Computed properties of V5MnCo4 (P4/mmm)

This crystal was derived from V5CrFe4 (P4/mmm) by replacing Cr by Mn, then replacing Fe by Co.

Our DFT code relaxed the cell in r2SCAN, with our DFT code's soft PAW datasets, plane waves to 500 eV, Gaussian smearing of 0.1 eV. A copy was also relaxed with PBEsol (our DFT code) and the machine-learned potential MACE-MPA-0.

Computing times, on virtual CPUs of a shared AMD EPYC server
Method | k-points | One run
r2SCAN (our DFT code) | 12×12×3 | 2.4 min on 1 CPU
r2SCAN (VASP) | 12×12×3 | not given
PBEsol (our DFT code) | 12×12×3 | 69 s on 1 CPU
r2SCAN (our DFT code, second run) | 12×12×3 | 2 min on 1 CPU
MACE-MPA-0 | n/a | under 1 s on 1 CPU
PBEsol+DMFT (w2dynamics) | 12×12×2 | not given
One run is the wall time to compute the 10-atom cell from scratch, at fixed geometry with those k-points, plus any analysis of its bands, orbitals and charges, which differs between methods. DMFT's k-points and times are for primitive cells, which can have fewer atoms, and one run covers its bands and all the iterations of its loop.

r2SCAN tends to overstate a metal's moments. The formation energy's elemental references include antiferromagnetic fcc Mn. The density of states is a broadened average over interpolated bands, and can be 20% or more from the value at the Fermi level itself. Bulk V5MnCo4 was computed with parallel spins. At its relaxed geometry under PBEsol, the lower of two antiparallel starts ends within 15 meV per magnetic atom, so the true order is left open. That test may not hold for r2SCAN, which finds much larger moments.

Tetragonal, P4/mmm (No. 123), with a = 2.884 Å, c = 14.381 Å
V 1a (0, 0, 0), 2g (0, 0, 0.2009), 2g (0, 0, 0.4020)
Mn 1d (1/2, 1/2, 1/2)
Co 2h (1/2, 1/2, 0.1001), 2h (1/2, 1/2, 0.3026)

At 0 K, PBEsol finds no imaginary vibration at the zone centre, though MACE-MPA-0 finds it unstable against strain.

Property | Method and value
Formation energy (eV/atom) | PBEsol gives −0.127, MACE-MPA-0 gives −0.111
Spin moment per atom (μB) | PBEsol gives 0.71
Volume per atom (Å³) | PBEsol gives 11.61, MACE-MPA-0 gives 11.95
Bulk modulus (GPa) | PBEsol gives 233
Density of states at E_F (states/eV per atom) | PBEsol gives 0.98
Shear modulus (GPa) | PBEsol gives 81
Debye temperature from elasticity (K) | PBEsol gives 476

The hybrid HSE06 in our DFT code has no result, as its electronic state failed the program's own checks. The hybrid HISS in our DFT code has no result, as its electronic state failed the program's own checks. Dynamical mean-field theory (PBEsol+DMFT in w2dynamics; U = 7.3 eV and J = 0.88 eV on Co d; U = 6 eV and J = 0.76 eV on Mn d; U = 4.9 eV and J = 0.64 eV on V d) describes the paramagnet at 600 K. Such results depend on U and J. The paramagnet is a metal whose quasiparticles are damped, so its mass enhancement is rough. It has a mass enhancement of 2.1 and unscreened d moments of up to 0.8 μB.